Relaxed structures: CaWO4

In CaWO4, a fraction x of the Ca atoms was replaced by Mg. Every composition used one cell of 12 atoms with 2 of these sites, and the atoms and the lattice relaxed.

CaWO4 (I41/a), relaxed in SOGGA (VASP):
{"group": "I4_1/a", "origin": 2, "cell": {"a": 5.225, "c": 11.218}, "sites": [["Ca", "4a", 0, 0.25, 0.125], ["O", "16f", 0.1581, 0.0087, 0.7127], ["W", "4b", 0, 0.25, 0.625]]}

CaWO4 (I41/a), relaxed in MS2 (VASP):
{"group": "I4_1/a", "origin": 2, "cell": {"a": 5.244, "c": 11.314}, "sites": [["Ca", "4a", 0, 0.25, 0.125], ["O", "16f", 0.1559, 0.0082, 0.7118], ["W", "4b", 0, 0.25, 0.625]]}

CaWO4 (I41/a), relaxed in M06-SX (VASP):
{"group": "I4_1/a", "origin": 2, "cell": {"a": 5.266, "c": 11.469}, "sites": [["Ca", "4a", 0, 0.25, 0.125], ["O", "16f", 0.1502, 0.4906, 0.7097], ["W", "4b", 0, 0.25, 0.625]]}

CaMgW2O8 (I-4), unstable to distortion according to a learned potential, relaxed in r2SCAN (VASP):
{"group": "I-4", "cell": {"a": 5.124, "c": 10.973}, "sites": [["Ca", "2a", 0, 0, 0], ["Mg", "2d", 0, 0.5, 0.75], ["O", "8g", 0.1547, 0.7512, 0.5913], ["O", "8g", 0.1719, 0.2545, 0.1643], ["W", "2b", 0, 0, 0.5], ["W", "2c", 0, 0.5, 0.25]]}

CaMgW2O8 (I-4), unstable to distortion according to a learned potential, relaxed in SOGGA (VASP):
{"group": "I-4", "cell": {"a": 5.1, "c": 10.841}, "sites": [["Ca", "2a", 0, 0, 0], ["Mg", "2d", 0, 0.5, 0.75], ["O", "8g", 0.1581, 0.7517, 0.5927], ["O", "8g", 0.1747, 0.2555, 0.1625], ["W", "2b", 0, 0, 0.5], ["W", "2c", 0, 0.5, 0.25]]}

CaMgW2O8 (I-4), unstable to distortion according to a learned potential, relaxed in MS2 (VASP):
{"group": "I-4", "cell": {"a": 5.121, "c": 10.905}, "sites": [["Ca", "2a", 0, 0, 0], ["Mg", "2d", 0, 0.5, 0.75], ["O", "8g", 0.155, 0.7511, 0.5922], ["O", "8g", 0.1723, 0.2551, 0.1632], ["W", "2b", 0, 0, 0.5], ["W", "2c", 0, 0.5, 0.25]]}

CaMgW2O8 (I-4), unstable to distortion according to a learned potential, relaxed in M06-SX (VASP):
{"group": "I-4", "cell": {"a": 5.125, "c": 11.087}, "sites": [["Ca", "2a", 0, 0, 0], ["Mg", "2d", 0, 0.5, 0.75], ["O", "8g", 0.1511, 0.7523, 0.5893], ["O", "8g", 0.1679, 0.2547, 0.1663], ["W", "2b", 0, 0, 0.5], ["W", "2c", 0, 0.5, 0.25]]}

CaMgW2O8 (I-4), unstable to distortion according to a learned potential, relaxed in HSE06 (VASP):
{"group": "I-4", "cell": {"a": 5.137, "c": 10.999}, "sites": [["Ca", "2a", 0, 0, 0], ["Mg", "2d", 0, 0.5, 0.75], ["O", "8g", 0.1512, 0.752, 0.5904], ["O", "8g", 0.1681, 0.2559, 0.1646], ["W", "2b", 0, 0, 0.5], ["W", "2c", 0, 0.5, 0.25]]}
